Relaxed structures: MgSnO2

One point defect at a time was put into MgSnO2: O vacancy (site 4 of 6); Mg vacancy (site 2 of 3). The perfect cell has 24 atoms. Its lattice was held, and the atoms relaxed.

A neutral O vacancy (site 4 of 6) in MgSnO2 (Pm), 24-atom cell, relaxed in rev-vdW-DF2 (VASP):
23
Lattice="6.5831 4.0924 -0.2389 -6.5831 4.0924 0.2389 -1.2987 4.0924 6.9939" pbc="T T T"
O -1.428 2.059 0.963
O -1.428 6.126 0.963
Sn -0.67 8.185 1.516
Sn 3.261 6.241 1.7
Sn -0.592 4.092 1.88
Sn -3.322 6.037 1.939
O 3.887 4.092 2.131
Sn 0.954 6.147 4.111
O 3.334 6.192 4.096
Sn -5.629 6.131 4.35
O -3.249 6.085 4.334
Mg -3.163 8.185 4.38
Mg 3.384 8.185 4.39
O 1.467 8.185 4.84
O -5.059 8.185 5.024
O -1.861 8.185 5.841
O 0.06 6.117 6.069
Mg -2.003 6.208 6.077
Mg -2.003 10.162 6.077
O 0.06 10.253 6.069
O -1.924 4.092 6.159
Mg 0.076 8.185 6.26
Mg -6.459 8.185 6.424
